Relaxed structures: ScInAl2As4

Biaxial strain was applied to ScInAl2As4 in the (0001) plane. Positive strain is tensile. The atoms and the rest of the lattice relaxed, so that the only stress is the imposed one.

ScInAl2As4 (P3m1), -1.5% biaxial strain in the (0001) plane, relaxed in LDA (VASP):
{"group": "P3m1", "cell": {"a": 4.041, "c": 27.575}, "sites": [["Al", "1a", 0, 0, 0.6268], ["Al", "1a", 0, 0, 0.8753], ["Al", "1c", "2/3", "1/3", 0.5094], ["Al", "1c", "2/3", "1/3", 0.9933], ["As", "1a", 0, 0, 0.2139], ["As", "1a", 0, 0, 0.4797], ["As", "1a", 0, 0, 0.7154], ["As", "1a", 0, 0, 0.9646], ["As", "1c", "2/3", "1/3", 0.0816], ["As", "1c", "2/3", "1/3", 0.3466], ["As", "1c", "2/3", "1/3", 0.5985], ["As", "1c", "2/3", "1/3", 0.847], ["In", "1c", "2/3", "1/3", 0.2525], ["In", "1c", "2/3", "1/3", 0.7524], ["Sc", "1a", 0, 0, 0.119], ["Sc", "1a", 0, 0, 0.3842]]}

ScInAl2As4 (P3m1), -0.75% biaxial strain in the (0001) plane, relaxed in LDA (VASP):
{"group": "P3m1", "cell": {"a": 4.071, "c": 27.422}, "sites": [["Al", "1a", 0, 0, 0.6264], ["Al", "1a", 0, 0, 0.8753], ["Al", "1c", "2/3", "1/3", 0.5088], ["Al", "1c", "2/3", "1/3", 0.9935], ["As", "1a", 0, 0, 0.2142], ["As", "1a", 0, 0, 0.4795], ["As", "1a", 0, 0, 0.7156], ["As", "1a", 0, 0, 0.9651], ["As", "1c", "2/3", "1/3", 0.0823], ["As", "1c", "2/3", "1/3", 0.3469], ["As", "1c", "2/3", "1/3", 0.5985], ["As", "1c", "2/3", "1/3", 0.8474], ["In", "1c", "2/3", "1/3", 0.2522], ["In", "1c", "2/3", "1/3", 0.7521], ["Sc", "1a", 0, 0, 0.1187], ["Sc", "1a", 0, 0, 0.3835]]}

ScInAl2As4 (P3m1), +0.75% biaxial strain in the (0001) plane, relaxed in LDA (VASP):
{"group": "P3m1", "cell": {"a": 4.133, "c": 27.108}, "sites": [["Al", "1a", 0, 0, 0.6256], ["Al", "1a", 0, 0, 0.8754], ["Al", "1c", "2/3", "1/3", 0.5075], ["Al", "1c", "2/3", "1/3", 0.9941], ["As", "1a", 0, 0, 0.2146], ["As", "1a", 0, 0, 0.4791], ["As", "1a", 0, 0, 0.716], ["As", "1a", 0, 0, 0.9664], ["As", "1c", "2/3", "1/3", 0.084], ["As", "1c", "2/3", "1/3", 0.3476], ["As", "1c", "2/3", "1/3", 0.5984], ["As", "1c", "2/3", "1/3", 0.8482], ["In", "1c", "2/3", "1/3", 0.2515], ["In", "1c", "2/3", "1/3", 0.7514], ["Sc", "1a", 0, 0, 0.1181], ["Sc", "1a", 0, 0, 0.382]]}

ScInAl2As4 (P3m1), +1.5% biaxial strain in the (0001) plane, relaxed in LDA (VASP):
{"group": "P3m1", "cell": {"a": 4.164, "c": 26.948}, "sites": [["Al", "1a", 0, 0, 0.6252], ["Al", "1a", 0, 0, 0.8755], ["Al", "1c", "2/3", "1/3", 0.5068], ["Al", "1c", "2/3", "1/3", 0.9945], ["As", "1a", 0, 0, 0.2149], ["As", "1a", 0, 0, 0.4788], ["As", "1a", 0, 0, 0.7162], ["As", "1a", 0, 0, 0.9671], ["As", "1c", "2/3", "1/3", 0.0849], ["As", "1c", "2/3", "1/3", 0.3479], ["As", "1c", "2/3", "1/3", 0.5983], ["As", "1c", "2/3", "1/3", 0.8486], ["In", "1c", "2/3", "1/3", 0.2512], ["In", "1c", "2/3", "1/3", 0.7511], ["Sc", "1a", 0, 0, 0.1177], ["Sc", "1a", 0, 0, 0.3812]]}

ScInAl2As4 (P3m1), +1.5% biaxial strain in the (0001) plane, other dimensions held, relaxed in LDA (VASP):
{"group": "P3m1", "cell": {"a": 4.164, "c": 27.266}, "sites": [["Al", "1a", 0, 0, 0.6256], ["Al", "1a", 0, 0, 0.8755], ["Al", "1c", "2/3", "1/3", 0.5074], ["Al", "1c", "2/3", "1/3", 0.9944], ["As", "1a", 0, 0, 0.2147], ["As", "1a", 0, 0, 0.4788], ["As", "1a", 0, 0, 0.7161], ["As", "1a", 0, 0, 0.9666], ["As", "1c", "2/3", "1/3", 0.0843], ["As", "1c", "2/3", "1/3", 0.3476], ["As", "1c", "2/3", "1/3", 0.5983], ["As", "1c", "2/3", "1/3", 0.8482], ["In", "1c", "2/3", "1/3", 0.2514], ["In", "1c", "2/3", "1/3", 0.7513], ["Sc", "1a", 0, 0, 0.118], ["Sc", "1a", 0, 0, 0.3817]]}
